Tetragonal Zn2InSn2 from first principles

Zn2InSn2 was modelled from Zn2InSb2 (P-3m1) by relaxing it anew from a structure of space group I4/mmm, then replacing Sb by Sn.

Method
We optimised the atoms and lattice with plane-wave r2SCAN in our DFT code, keeping the symmetry. For comparison we relaxed it with the hybrid HSE06 (our DFT code), PBEsol (our DFT code) and the hybrid HSEsol+SOC (our DFT code).

Computing times, on virtual CPUs of a shared AMD EPYC server
Method | k-points | One run
r2SCAN (our DFT code) | 9×9×9 | 47 s on 1 CPU
r2SCAN (VASP) | 9×9×9 | not given
PBEsol (our DFT code) | 9×9×9 | 27 s on 1 CPU
r2SCAN+SOC (our DFT code) | 9×9×9 | 72 s on 1 CPU
r2SCAN-L (VASP) | 9×9×9 | not given
HSE06 (our DFT code) | 7×7×7 | 72 s on 4 CPUs
HSEsol+SOC (our DFT code) | 7×7×7 | 2.2 min on 16 CPUs
One run is the wall time to compute the 5-atom cell from scratch, at fixed geometry with those k-points, plus any analysis of its bands, orbitals and charges, which differs between methods.

A machine-learned potential finds that this structure, once disturbed, distorts and gains at least 33 meV per atom. HSE06 tends to make a metal's bands too wide and its moments too large, so a GGA is often nearer to measurement. HSEsol+SOC tends to make a metal's bands too wide and its moments too large, so a GGA is often nearer to measurement. HSEsol is HSE06's screened hybrid on PBEsol in place of PBE. The density of states is a broadened average over interpolated bands, and can be 20% or more from the value at the Fermi level itself.

Properties
Formation energy (eV/atom): r2SCAN gives 0.150, HSE06 gives 0.133, PBEsol gives 0.084
Volume per atom (Å³): r2SCAN gives 23.51, HSE06 gives 23.95, PBEsol gives 22.71, HSEsol+SOC gives 22.88
Density of states at E_F (states/eV per atom): r2SCAN gives 0.35, HSE06 gives 0.34, PBEsol gives 0.38, HSEsol+SOC gives 0.33
Highest phonon at Γ (cm⁻¹): HSE06 gives 169, PBEsol gives 171

It has no band gap in r2SCAN. It has none in HSE06 or HSEsol+SOC either.

Stability
At 0 K, PBEsol finds it unstable against strain, though local-orbital LDA in the program CP2K finds no imaginary vibration at the zone centre. In r2SCAN it is unstable against its elements.

Structure
The crystal is tetragonal (I4/mmm). Its primitive cell in extended XYZ format, in Å:
5
Lattice="-2.6486 0 -2.6486 -2.6486 0 2.6486 2.6486 8.3787 0" pbc="T T T"
Zn -1.324 4.189 -1.324
Zn -1.324 4.189 1.324
In 0 0 0
Sn -2.649 2.048 0
Sn 0 6.33 0